Relaxed structures: AlSb

Biaxial strain was applied to AlSb in the (110) plane. Positive strain is tensile. The atoms and the rest of the lattice relaxed, so that the only stress is the imposed one.

AlSb (F-43m), -3% biaxial strain in the (110) plane, relaxed in PBEsol (Quantum ESPRESSO):
{"group": "Imm2", "cell": {"a": 4.222, "b": 4.448, "c": 5.971}, "sites": [["Al", "2a", 0, 0, 0.9954], ["Sb", "2b", 0, 0.5, 0.7546]]}

AlSb (F-43m), -3% biaxial strain in the (110) plane, relaxed in PBE (VASP):
{"group": "Imm2", "cell": {"a": 4.275, "b": 4.498, "c": 6.045}, "sites": [["Al", "2a", 0, 0, 0.9957], ["Sb", "2b", 0, 0.5, 0.7543]]}

AlSb (F-43m), -3% biaxial strain in the (110) plane, relaxed in PBE+D3 (CP2K):
{"group": "Imm2", "cell": {"a": 4.252, "b": 4.474, "c": 6.013}, "sites": [["Al", "2a", 0, 0, 0.0043], ["Sb", "2b", 0, 0.5, 0.2457]]}

AlSb (F-43m), -1.5% biaxial strain in the (110) plane, relaxed in PBEsol (Quantum ESPRESSO):
{"group": "Imm2", "cell": {"a": 4.287, "b": 4.397, "c": 6.063}, "sites": [["Al", "2a", 0, 0, 0.0021], ["Sb", "2b", 0, 0.5, 0.2479]]}

AlSb (F-43m), -1.5% biaxial strain in the (110) plane, relaxed in PBE+D3 (CP2K):
{"group": "Imm2", "cell": {"a": 4.318, "b": 4.426, "c": 6.106}, "sites": [["Al", "2a", 0, 0, 0.0019], ["Sb", "2b", 0, 0.5, 0.2481]]}

AlSb (F-43m), +1.5% biaxial strain in the (110) plane, relaxed in PBEsol (Quantum ESPRESSO):
{"group": "Imm2", "cell": {"a": 4.312, "b": 4.418, "c": 6.248}, "sites": [["Al", "2a", 0, 0, 0.0017], ["Sb", "2b", 0, 0.5, 0.2483]]}

AlSb (F-43m), +1.5% biaxial strain in the (110) plane, relaxed in PBE+D3 (CP2K):
{"group": "Imm2", "cell": {"a": 4.346, "b": 4.449, "c": 6.292}, "sites": [["Al", "2a", 0, 0, 0.0016], ["Sb", "2b", 0, 0.5, 0.2484]]}

AlSb (F-43m), +3% biaxial strain in the (110) plane, relaxed in PBEsol (Quantum ESPRESSO):
{"group": "Imm2", "cell": {"a": 4.278, "b": 4.483, "c": 6.34}, "sites": [["Al", "2a", 0, 0, 0.0031], ["Sb", "2b", 0, 0.5, 0.2469]]}

AlSb (F-43m), +3% biaxial strain in the (110) plane, relaxed in PBE+D3 (CP2K):
{"group": "Imm2", "cell": {"a": 4.315, "b": 4.515, "c": 6.385}, "sites": [["Al", "2a", 0, 0, 0.0028], ["Sb", "2b", 0, 0.5, 0.2472]]}

AlSb (F-43m), +3% biaxial strain in the (110) plane, other dimensions held, relaxed in PBEsol (Quantum ESPRESSO):
{"group": "Imm2", "cell": {"a": 4.353, "b": 4.483, "c": 6.34}, "sites": [["Al", "2a", 0, 0, 0.0019], ["Sb", "2b", 0, 0.5, 0.2481]]}

AlSb (F-43m), +3% biaxial strain in the (110) plane, other dimensions held, relaxed in PBE+D3 (CP2K):
{"group": "Imm2", "cell": {"a": 4.383, "b": 4.515, "c": 6.385}, "sites": [["Al", "2a", 0, 0, 0.0018], ["Sb", "2b", 0, 0.5, 0.2482]]}
